Relaxed structures: IrPt

The crystal structure of IrPt was changed from Cmmm to CsCl type or CuPt type. The composition was held, and the atoms and the lattice relaxed within each structure's symmetry.

IrPt (Cmmm), unstable to distortion according to a learned potential, relaxed in revTPSS (VASP):
{"group": "Cmmm", "cell": {"a": 2.67, "b": 4.713, "c": 4.708}, "sites": [["Ir", "2a", 0, 0, 0], ["Pt", "2c", 0, 0.5, 0.5]]}

IrPt (Pm-3m), unstable to distortion according to a learned potential, relaxed in r2SCAN (VASP):
{"group": "Pm-3m", "cell": {"a": 3.116}, "sites": [["Ir", "1a", 0, 0, 0], ["Pt", "1b", 0.5, 0.5, 0.5]]}

IrPt (Pm-3m), unstable to distortion according to a learned potential, relaxed in revTPSS (VASP):
{"group": "Pm-3m", "cell": {"a": 3.096}, "sites": [["Ir", "1a", 0, 0, 0], ["Pt", "1b", 0.5, 0.5, 0.5]]}

IrPt (R-3m), relaxed in revTPSS (VASP):
{"group": "R-3m", "cell": {"a": 2.75, "c": 13.309}, "sites": [["Ir", "3a", 0, 0, 0], ["Pt", "3b", 0, 0, 0.5]]}
